Relaxed structures: In5PAs2Sb2

Shear strain was applied to In5PAs2Sb2 between [001] and [010]. The strain is the decrease of the right angle between them, in hundredths of a radian. Indices refer to the conventional cell of the ordered crystal (C2/m). Only the atoms relaxed in the strained cells.

In5PAs2Sb2 (C2/m), relaxed in HSE06:
{"group": "C2/m", "cell": {"a": 13.773, "b": 4.008, "c": 10.42, "beta": 121.46}, "sites": [["As", "4i", 0.1985, 0.5, 0.3112], ["In", "2b", 0, 0.5, 0], ["In", "4i", 0.0958, 0, 0.4166], ["In", "4i", 0.2049, 0.5, 0.7652], ["P", "2d", 0, 0.5, 0.5], ["Sb", "4i", 0.1051, 0, 0.8947]]}

In5PAs2Sb2 (C2/m), relaxed in HISS:
{"group": "C2/m", "cell": {"a": 13.742, "b": 3.997, "c": 10.349, "beta": 121.36}, "sites": [["As", "4i", 0.2014, 0.5, 0.3127], ["In", "2b", 0, 0.5, 0], ["In", "4i", 0.0953, 0, 0.4167], ["In", "4i", 0.2047, 0.5, 0.7652], ["P", "2d", 0, 0.5, 0.5], ["Sb", "4i", 0.1031, 0, 0.8933]]}

In5PAs2Sb2 (C2/m), +2.25% shear strain between [001] and [010], relaxed in r2SCAN:
{"group": "P-1", "cell": {"a": 4.054, "b": 7.129, "c": 9.203, "alpha": 96.14, "beta": 101.74, "gamma": 105.86}, "sites": [["As", "2i", 0.3875, 0.0884, 0.6893], ["In", "1d", 0.5, 0, 0], ["In", "2i", 0.0577, 0.3604, 0.7676], ["In", "2i", 0.3244, 0.2222, 0.4161], ["P", "1g", 0, 0.5, 0.5], ["Sb", "2i", 0.2057, 0.3114, 0.1044]]}

In5PAs2Sb2 (C2/m), +2.25% shear strain between [001] and [010], relaxed in PBEsol:
{"group": "P-1", "cell": {"a": 3.991, "b": 7.045, "c": 9.172, "alpha": 94.86, "beta": 101.57, "gamma": 105.78}, "sites": [["As", "2i", 0.3818, 0.0772, 0.6917], ["In", "1d", 0.5, 0, 0], ["In", "2i", 0.0529, 0.3551, 0.7652], ["In", "2i", 0.3239, 0.2233, 0.4164], ["P", "1g", 0, 0.5, 0.5], ["Sb", "2i", 0.2126, 0.321, 0.1015]]}

In5PAs2Sb2 (C2/m), +2.25% shear strain between [001] and [010], relaxed in HSE06:
{"group": "P-1", "cell": {"a": 4.009, "b": 7.15, "c": 9.193, "alpha": 95.61, "beta": 101.61, "gamma": 105.62}, "sites": [["As", "2i", 0.384, 0.0858, 0.6888], ["In", "1d", 0.5, 0, 0], ["In", "2i", 0.0511, 0.3549, 0.7651], ["In", "2i", 0.3278, 0.2253, 0.4166], ["P", "1g", 0, 0.5, 0.5], ["Sb", "2i", 0.2078, 0.3149, 0.1049]]}

In5PAs2Sb2 (C2/m), +2.25% shear strain between [001] and [010], relaxed in HISS:
{"group": "P-1", "cell": {"a": 3.997, "b": 7.132, "c": 9.149, "alpha": 95.85, "beta": 101.63, "gamma": 105.61}, "sites": [["As", "2i", 0.3854, 0.0902, 0.6873], ["In", "1d", 0.5, 0, 0], ["In", "2i", 0.051, 0.3552, 0.7651], ["In", "2i", 0.33, 0.2265, 0.4167], ["P", "1g", 0, 0.5, 0.5], ["Sb", "2i", 0.2047, 0.3123, 0.1063]]}

In5PAs2Sb2 (C2/m), +4.5% shear strain between [001] and [010], relaxed in r2SCAN:
{"group": "P-1", "cell": {"a": 4.055, "b": 7.107, "c": 9.17, "alpha": 96.59, "beta": 100.8, "gamma": 105.26}, "sites": [["As", "2i", 0.3857, 0.0884, 0.6892], ["In", "1d", 0.5, 0, 0], ["In", "2i", 0.0496, 0.3588, 0.7672], ["In", "2i", 0.3307, 0.223, 0.4159], ["P", "1g", 0, 0.5, 0.5], ["Sb", "2i", 0.2023, 0.3109, 0.1038]]}

In5PAs2Sb2 (C2/m), +4.5% shear strain between [001] and [010], relaxed in PBEsol:
{"group": "P-1", "cell": {"a": 3.991, "b": 7.023, "c": 9.139, "alpha": 95.31, "beta": 100.62, "gamma": 105.17}, "sites": [["As", "2i", 0.3777, 0.0768, 0.6916], ["In", "1d", 0.5, 0, 0], ["In", "2i", 0.0435, 0.3538, 0.7647], ["In", "2i", 0.3284, 0.2238, 0.4161], ["P", "1g", 0, 0.5, 0.5], ["Sb", "2i", 0.2141, 0.3214, 0.1008]]}

In5PAs2Sb2 (C2/m), +4.5% shear strain between [001] and [010], relaxed in HSE06:
{"group": "P-1", "cell": {"a": 4.01, "b": 7.128, "c": 9.16, "alpha": 96.06, "beta": 100.67, "gamma": 105.01}, "sites": [["As", "2i", 0.3813, 0.0855, 0.6884], ["In", "1d", 0.5, 0, 0], ["In", "2i", 0.0416, 0.3532, 0.7647], ["In", "2i", 0.3344, 0.2261, 0.4164], ["P", "1g", 0, 0.5, 0.5], ["Sb", "2i", 0.2039, 0.3142, 0.1042]]}

In5PAs2Sb2 (C2/m), +4.5% shear strain between [001] and [010], relaxed in HISS:
{"group": "P-1", "cell": {"a": 3.998, "b": 7.111, "c": 9.116, "alpha": 96.29, "beta": 100.69, "gamma": 105.0}, "sites": [["As", "2i", 0.3829, 0.0901, 0.687], ["In", "1d", 0.5, 0, 0], ["In", "2i", 0.0402, 0.3534, 0.7646], ["In", "2i", 0.3378, 0.2274, 0.4164], ["P", "1g", 0, 0.5, 0.5], ["Sb", "2i", 0.1973, 0.3112, 0.1054]]}

In5PAs2Sb2 (C2/m), +6.75% shear strain between [001] and [010], relaxed in r2SCAN:
{"group": "P-1", "cell": {"a": 4.056, "b": 7.085, "c": 9.138, "alpha": 97.04, "beta": 99.87, "gamma": 104.66}, "sites": [["As", "2i", 0.382, 0.0881, 0.6885], ["In", "1d", 0.5, 0, 0], ["In", "2i", 0.0374, 0.3554, 0.7661], ["In", "2i", 0.3372, 0.2245, 0.4154], ["P", "1g", 0, 0.5, 0.5], ["Sb", "2i", 0.1937, 0.3092, 0.1023]]}

In5PAs2Sb2 (C2/m), +6.75% shear strain between [001] and [010], relaxed in PBEsol:
{"group": "P-1", "cell": {"a": 3.993, "b": 7.002, "c": 9.107, "alpha": 95.75, "beta": 99.67, "gamma": 104.55}, "sites": [["As", "2i", 0.3722, 0.0758, 0.6913], ["In", "1d", 0.5, 0, 0], ["In", "2i", 0.0316, 0.3511, 0.7636], ["In", "2i", 0.3332, 0.2248, 0.4156], ["P", "1g", 0, 0.5, 0.5], ["Sb", "2i", 0.2153, 0.3222, 0.0992]]}

In5PAs2Sb2 (C2/m), +6.75% shear strain between [001] and [010], relaxed in HSE06:
{"group": "P-1", "cell": {"a": 4.011, "b": 7.106, "c": 9.128, "alpha": 96.5, "beta": 99.72, "gamma": 104.4}, "sites": [["As", "2i", 0.3765, 0.0853, 0.6879], ["In", "1d", 0.5, 0, 0], ["In", "2i", 0.0282, 0.3504, 0.7639], ["In", "2i", 0.3413, 0.2274, 0.4158], ["P", "1g", 0, 0.5, 0.5], ["Sb", "2i", 0.1961, 0.3124, 0.1027]]}

In5PAs2Sb2 (C2/m), +6.75% shear strain between [001] and [010], relaxed in HISS:
{"group": "P-1", "cell": {"a": 3.999, "b": 7.089, "c": 9.084, "alpha": 96.73, "beta": 99.75, "gamma": 104.39}, "sites": [["As", "2i", 0.3771, 0.0899, 0.6861], ["In", "1d", 0.5, 0, 0], ["In", "2i", 0.0251, 0.35, 0.7637], ["In", "2i", 0.3455, 0.2287, 0.4156], ["P", "1g", 0, 0.5, 0.5], ["Sb", "2i", 0.185, 0.3083, 0.1036]]}
